Crystal record: PdPtAuZn (I4/mmm)

PdPtAuZn was modelled from Pd2AuZn (P4/mmm) by replacing 50% of the Pd by Pt in an ordered pattern.

The geometry is from r2SCAN (our DFT code, 500 eV cutoff) under symmetry constraints. Single-point runs followed with the hybrid HSE06 (our DFT code) and the hybrid HSE03+SOC (our DFT code). Values from PBEsol (our DFT code) follow a separate relaxation.

Computing times, on virtual CPUs of a shared Intel Xeon server
Method | k-points | One run
r2SCAN (our DFT code) | 9×9×9 | 2.2 min on 1 CPU
r2SCAN (GPAW) | 9×9×9 | not given
PBEsol (our DFT code) | 9×9×9 | 1.9 min on 1 CPU
r2SCAN+SOC (our DFT code) | 9×9×9 | 3.1 min on 2 CPUs
HSE06 (our DFT code) | 7×7×7 | 58 s on 8 CPUs
HSE03+SOC (our DFT code) | 7×7×7 | 4.3 min on 16 CPUs
One run is the wall time to compute the 8-atom cell from scratch, at fixed geometry with those k-points, plus any analysis of its bands, orbitals and charges, which differs between methods.

HSE06 tends to make a metal's bands too wide and its moments too large, so a GGA is often nearer to measurement. HSE03+SOC tends to make a metal's bands too wide and its moments too large, so a GGA is often nearer to measurement. HSE03 is the screened hybrid HSE with about the range that was first printed for it, which is shorter than HSE06's. The density of states is a broadened average over interpolated bands, and can be 20% or more from the value at the Fermi level itself.

The crystal is tetragonal (I4/mmm). Its primitive cell in JSON:
{"lattice_angstrom": [[-2.9284, 2.9284, 0.0], [-2.9284, -2.9284, 0.0], [2.9284, 0.0, 7.068]], "species": ["Zn", "Zn", "Pd", "Pd", "Pt", "Pt", "Au", "Au"], "fractional": [[0.25, 0.75, 0.5], [0.75, 0.25, 0.5], [0.1384, 0.1384, 0.2768], [0.8616, 0.8616, 0.7232], [0.6388, 0.6388, 0.2775], [0.3612, 0.3612, 0.7225], [0.0, 0.5, 0.0], [0.5, 0.0, 0.0]]}

Property | Method and value
Formation energy (eV/atom) | r2SCAN gives −0.362, PBEsol gives −0.325
Volume per atom (Å³) | r2SCAN gives 15.15, PBEsol gives 14.83
Density of states within 0.4 eV of E_F (states/eV per atom) | r2SCAN gives 0.33, HSE06 gives 0.24, PBEsol gives 0.38, HSE03+SOC gives 0.27

It has no band gap in r2SCAN. It has none in HSE06 or HSE03+SOC either.

At 0 K, the machine-learned potential PET-OMat-S finds no imaginary vibration in a supercell of 32 atoms. Its r2SCAN energy of mixing from Pd2AuZn and Pt2AuZn in the P4/mmm structure is −7 meV/atom.